Relaxed structures: CrPb2O5

A uniaxial stress strained CrPb2O5 along [100]. Positive strain is tensile. The atoms and the rest of the lattice relaxed, so that the only stress is the imposed one.

CrPb2O5 (C2/m), relaxed in r2SCAN (our DFT code):
{"group": "C2/m", "cell": {"a": 13.993, "b": 5.705, "c": 7.159, "beta": 114.59}, "sites": [["Cr", "4i", 0.1701, 0, 0.1607], ["O", "4h", 0, 0.2522, 0.5], ["O", "4i", 0.097, 0, 0.9104], ["O", "4i", 0.2044, 0.5, 0.7945], ["O", "8j", 0.1458, 0.2319, 0.2693], ["Pb", "4i", 0.0197, 0.5, 0.7656], ["Pb", "4i", 0.1424, 0, 0.6102]]}

CrPb2O5 (C2/m), relaxed in PBEsol (our DFT code):
{"group": "C2/m", "cell": {"a": 13.895, "b": 5.665, "c": 7.123, "beta": 114.01}, "sites": [["Cr", "4i", 0.1711, 0, 0.1608], ["O", "4h", 0, 0.2519, 0.5], ["O", "4i", 0.0979, 0, 0.9103], ["O", "4i", 0.203, 0.5, 0.7953], ["O", "8j", 0.1467, 0.2342, 0.271], ["Pb", "4i", 0.0183, 0.5, 0.7661], ["Pb", "4i", 0.1432, 0, 0.6089]]}

CrPb2O5 (C2/m), relaxed in LDA (SIESTA):
{"group": "C2/m", "cell": {"a": 13.757, "b": 5.58, "c": 7.006, "beta": 115.45}, "sites": [["Cr", "4i", 0.1676, 0, 0.1622], ["O", "4h", 0, 0.2518, 0.5], ["O", "4i", 0.0847, 0, 0.908], ["O", "4i", 0.2075, 0.5, 0.8099], ["O", "8j", 0.1499, 0.2385, 0.2824], ["Pb", "4i", 0.0181, 0.5, 0.7733], ["Pb", "4i", 0.1482, 0, 0.6208]]}

CrPb2O5 (C2/m), -0.8% uniaxial strain along [100], relaxed in r2SCAN (our DFT code):
{"group": "C2/m", "cell": {"a": 13.881, "b": 5.722, "c": 7.157, "beta": 114.27}, "sites": [["Cr", "4i", 0.17, 0, 0.16], ["O", "4h", 0, 0.2524, 0.5], ["O", "4i", 0.0959, 0, 0.9108], ["O", "4i", 0.2042, 0.5, 0.7981], ["O", "8j", 0.1464, 0.2313, 0.2701], ["Pb", "4i", 0.0183, 0.5, 0.7647], ["Pb", "4i", 0.1429, 0, 0.6113]]}

CrPb2O5 (C2/m), -0.8% uniaxial strain along [100], relaxed in PBEsol (our DFT code):
{"group": "C2/m", "cell": {"a": 13.783, "b": 5.683, "c": 7.119, "beta": 113.66}, "sites": [["Cr", "4i", 0.171, 0, 0.1602], ["O", "4h", 0, 0.2521, 0.5], ["O", "4i", 0.0967, 0, 0.9109], ["O", "4i", 0.2027, 0.5, 0.7994], ["O", "8j", 0.1475, 0.2336, 0.2722], ["Pb", "4i", 0.0167, 0.5, 0.765], ["Pb", "4i", 0.1436, 0, 0.6099]]}

CrPb2O5 (C2/m), -0.8% uniaxial strain along [100], relaxed in LDA (SIESTA):
{"group": "C2/m", "cell": {"a": 13.648, "b": 5.6, "c": 7.001, "beta": 115.16}, "sites": [["Cr", "4i", 0.1673, 0, 0.1611], ["O", "4h", 0, 0.2521, 0.5], ["O", "4i", 0.0834, 0, 0.9081], ["O", "4i", 0.2075, 0.5, 0.8146], ["O", "8j", 0.1506, 0.2378, 0.2829], ["Pb", "4i", 0.0169, 0.5, 0.7724], ["Pb", "4i", 0.1487, 0, 0.6218]]}

CrPb2O5 (C2/m), +0.8% uniaxial strain along [100], relaxed in r2SCAN (our DFT code):
{"group": "C2/m", "cell": {"a": 14.106, "b": 5.689, "c": 7.163, "beta": 114.88}, "sites": [["Cr", "4i", 0.1705, 0, 0.1611], ["O", "4h", 0, 0.2521, 0.5], ["O", "4i", 0.0982, 0, 0.9097], ["O", "4i", 0.2045, 0.5, 0.7913], ["O", "8j", 0.1455, 0.2324, 0.2682], ["Pb", "4i", 0.021, 0.5, 0.7666], ["Pb", "4i", 0.142, 0, 0.6091]]}

CrPb2O5 (C2/m), +0.8% uniaxial strain along [100], relaxed in PBEsol (our DFT code):
{"group": "C2/m", "cell": {"a": 14.006, "b": 5.647, "c": 7.126, "beta": 114.33}, "sites": [["Cr", "4i", 0.1713, 0, 0.1612], ["O", "4h", 0, 0.2518, 0.5], ["O", "4i", 0.099, 0, 0.9096], ["O", "4i", 0.2031, 0.5, 0.7917], ["O", "8j", 0.1461, 0.2348, 0.2698], ["Pb", "4i", 0.0198, 0.5, 0.7672], ["Pb", "4i", 0.1427, 0, 0.6077]]}

CrPb2O5 (C2/m), +0.8% uniaxial strain along [100], relaxed in LDA (SIESTA):
{"group": "C2/m", "cell": {"a": 13.869, "b": 5.56, "c": 7.01, "beta": 115.73}, "sites": [["Cr", "4i", 0.1679, 0, 0.1631], ["O", "4h", 0, 0.2516, 0.5], ["O", "4i", 0.086, 0, 0.9078], ["O", "4i", 0.2073, 0.5, 0.8055], ["O", "8j", 0.1492, 0.2393, 0.2816], ["Pb", "4i", 0.0193, 0.5, 0.7743], ["Pb", "4i", 0.1477, 0, 0.6197]]}

CrPb2O5 (C2/m), +1.6% uniaxial strain along [100], relaxed in r2SCAN (our DFT code):
{"group": "C2/m", "cell": {"a": 14.218, "b": 5.675, "c": 7.165, "beta": 115.17}, "sites": [["Cr", "4i", 0.1708, 0, 0.1615], ["O", "4h", 0, 0.252, 0.5], ["O", "4i", 0.0993, 0, 0.9091], ["O", "4i", 0.2046, 0.5, 0.7885], ["O", "8j", 0.1453, 0.2328, 0.2673], ["Pb", "4i", 0.0223, 0.5, 0.7675], ["Pb", "4i", 0.1415, 0, 0.608]]}

CrPb2O5 (C2/m), +1.6% uniaxial strain along [100], relaxed in PBEsol (our DFT code):
{"group": "C2/m", "cell": {"a": 14.117, "b": 5.631, "c": 7.129, "beta": 114.64}, "sites": [["Cr", "4i", 0.1715, 0, 0.1616], ["O", "4h", 0, 0.2517, 0.5], ["O", "4i", 0.1001, 0, 0.909], ["O", "4i", 0.2033, 0.5, 0.7887], ["O", "8j", 0.1458, 0.2353, 0.2688], ["Pb", "4i", 0.0213, 0.5, 0.7682], ["Pb", "4i", 0.1423, 0, 0.6065]]}

CrPb2O5 (C2/m), +1.6% uniaxial strain along [100], relaxed in LDA (SIESTA):
{"group": "C2/m", "cell": {"a": 13.979, "b": 5.542, "c": 7.015, "beta": 116.0}, "sites": [["Cr", "4i", 0.1683, 0, 0.1639], ["O", "4h", 0, 0.2514, 0.5], ["O", "4i", 0.0873, 0, 0.9076], ["O", "4i", 0.2073, 0.5, 0.8016], ["O", "8j", 0.1486, 0.24, 0.2808], ["Pb", "4i", 0.0204, 0.5, 0.7752], ["Pb", "4i", 0.1472, 0, 0.6187]]}

CrPb2O5 (C2/m), +1.6% uniaxial strain along [100], other dimensions held, relaxed in r2SCAN (our DFT code):
{"group": "C2/m", "cell": {"a": 14.219, "b": 5.705, "c": 7.18, "beta": 114.93}, "sites": [["Cr", "4i", 0.1713, 0, 0.1606], ["O", "4h", 0, 0.2521, 0.5], ["O", "4i", 0.1007, 0, 0.909], ["O", "4i", 0.204, 0.5, 0.7879], ["O", "8j", 0.1451, 0.2316, 0.2655], ["Pb", "4i", 0.0224, 0.5, 0.7665], ["Pb", "4i", 0.1411, 0, 0.6063]]}

CrPb2O5 (C2/m), +1.6% uniaxial strain along [100], other dimensions held, relaxed in PBEsol (our DFT code):
{"group": "C2/m", "cell": {"a": 14.118, "b": 5.665, "c": 7.142, "beta": 114.35}, "sites": [["Cr", "4i", 0.172, 0, 0.1611], ["O", "4h", 0, 0.2517, 0.5], ["O", "4i", 0.1016, 0, 0.9093], ["O", "4i", 0.2028, 0.5, 0.7882], ["O", "8j", 0.1457, 0.234, 0.2674], ["Pb", "4i", 0.0211, 0.5, 0.7669], ["Pb", "4i", 0.1418, 0, 0.6051]]}

CrPb2O5 (C2/m), +1.6% uniaxial strain along [100], other dimensions held, relaxed in LDA (SIESTA):
{"group": "C2/m", "cell": {"a": 13.98, "b": 5.581, "c": 7.026, "beta": 115.8}, "sites": [["Cr", "4i", 0.1687, 0, 0.1635], ["O", "4h", 0, 0.2515, 0.5], ["O", "4i", 0.0886, 0, 0.9078], ["O", "4i", 0.2068, 0.5, 0.8007], ["O", "8j", 0.1485, 0.2384, 0.2796], ["Pb", "4i", 0.02, 0.5, 0.7739], ["Pb", "4i", 0.1467, 0, 0.6169]]}
